Computed properties of La12Ga3Al (P4/mmm)

This crystal was built from La12In3Al (P4/mmm) by replacing In by Zn, then replacing Zn by Ga.

Method
We optimised the atoms and lattice with plane-wave r2SCAN, keeping the symmetry. For comparison we relaxed it with the hybrid HSE06, PBEsol and the hybrid HSE12+SOC.

Computing times, on virtual CPUs of a shared AMD EPYC server
Method | k-points | One run
r2SCAN | 7×7×2 | 2.4 min on 1 CPU
PBEsol | 7×7×2 | 91 s on 1 CPU
r2SCAN+SOC | 7×7×2 | 3.3 min on 6 CPUs
HSE06 | 7×7×2 | 1.8 min on 12 CPUs
HSE12+SOC | 7×7×2 | 6.1 min on 16 CPUs
One run is the wall time to compute the 16-atom cell from scratch, at fixed geometry with those k-points, plus any analysis of its bands, orbitals and charges, which differs between methods.

HSE06 tends to make a metal's bands too wide and its moments too large, so a GGA is often nearer to measurement. HSE12+SOC tends to make a metal's bands too wide and its moments too large, so a GGA is often nearer to measurement. HSE12 is a refit of the screened hybrid HSE06, with more exact exchange. The density of states is a broadened average over interpolated bands, and can be 20% or more from the value at the Fermi level itself.

Structure
data_La12Ga3Al
_symmetry_space_group_name_H-M 'P4/mmm'
_symmetry_Int_Tables_number 123
_cell_length_a 4.938
_cell_length_b 4.938
_cell_length_c 19.848
_cell_angle_alpha 90
_cell_angle_beta 90
_cell_angle_gamma 90
loop_
_atom_site_label
_atom_site_fract_x
_atom_site_fract_y
_atom_site_fract_z
Al1 0.5 0.5 0.5
Ga1 0.5 0.5 0
Ga2 0.5 0.5 0.2484
La1 0 0 0
La2 0 0 0.5
La3 0 0 0.2489
La4 0 0.5 0.1244
La5 0 0.5 0.3736

Stability
At 0 K, HSE06 finds it unstable, with imaginary vibration at the zone centre (down to 43i cm⁻¹).

Properties
Property | r2SCAN | HSE06 | PBEsol | HSE12+SOC
Formation energy (eV/atom) | −0.293 | −0.271 | −0.267 | n/a
Volume per atom (Å³) | 30.25 | 30.82 | 28.47 | 31.05
Bulk modulus (GPa) | n/a | n/a | 45 | n/a
Density of states within 0.4 eV of E_F (states/eV per atom) | 1.11 | 0.96 | 1.14 | 0.90
Shear modulus (GPa) | n/a | n/a | 23 | n/a
Debye temperature from elasticity (K) | n/a | n/a | 197 | n/a

It has no band gap in r2SCAN, and the states at the Fermi level are mainly La d. It has none in HSE06 or HSE12+SOC either.